RuRh2Al4 (Cmmm)

RuRh2Al4 was built from IrRh2Al4 (Cmmm) by replacing Ir by Ru.

We optimised the atoms and lattice with plane-wave r2SCAN in our DFT code, keeping the symmetry. We then ran the hybrid HSE06 (our DFT code) on the result. For comparison we relaxed it with PBEsol (our DFT code).

Computing times, on virtual CPUs of a shared AMD EPYC server
Method | k-points | One run
r2SCAN (our DFT code) | 8×8×9 | 49 s on 1 CPU
PBEsol (our DFT code) | 8×8×9 | 35 s on 1 CPU
rSCAN (VASP) | 8×8×9 | not given
HSE06 (our DFT code) | 7×7×7 | 33 s on 4 CPUs
One run is the wall time to compute the 7-atom cell from scratch, at fixed geometry with those k-points, plus any analysis of its bands, orbitals and charges, which differs between methods.

The resistivity is only the part that phonons cause in a perfect, ordered crystal, by the Boltzmann equation with harmonic phonons and no thermal expansion. In tests, half of 74 compounds measured 1.1 to 2 times r2SCAN's value, or 1.2 to 2.1 times PBEsol's, in part from their defects. A quarter measured more, carbides often several times as much, and a few about a third less than was computed. The mean over directions is the inverse of the mean conductivity, and is near a polycrystal's value. HSE06 tends to make a metal's bands too wide and its moments too large, so a GGA is often nearer to measurement. The density of states is a broadened average over interpolated bands, and can be 20% or more from the value at the Fermi level itself.

{"space_group": "Cmmm (No. 65)", "abc_angstrom": [5.784, 8.396, 4.228], "angles": [90, 90, 90], "sites": [["Al", "4f", 0.25, 0.25, 0.5], ["Al", "4g", 0.2377, 0, 0], ["Rh", "4i", 0, 0.2552, 0], ["Ru", "2c", 0, 0.5, 0.5]]}

Formation energy (eV/atom): r2SCAN gives −0.854, PBEsol gives −0.774
Volume per atom (Å³): r2SCAN gives 14.66, PBEsol gives 14.58
Resistivity from phonons at 300 K (mean over directions), in μΩ cm: r2SCAN gives 16.3, PBEsol gives 16.1
Bulk modulus (GPa): PBEsol gives 175
Density of states at E_F (states/eV per atom): r2SCAN gives 0.35, HSE06 gives 0.27, PBEsol gives 0.39
Shear modulus (GPa): PBEsol gives 83

It has no band gap in r2SCAN. It has none in HSE06 either.

At 0 K, r2SCAN finds no imaginary vibration in a supercell of 84 atoms.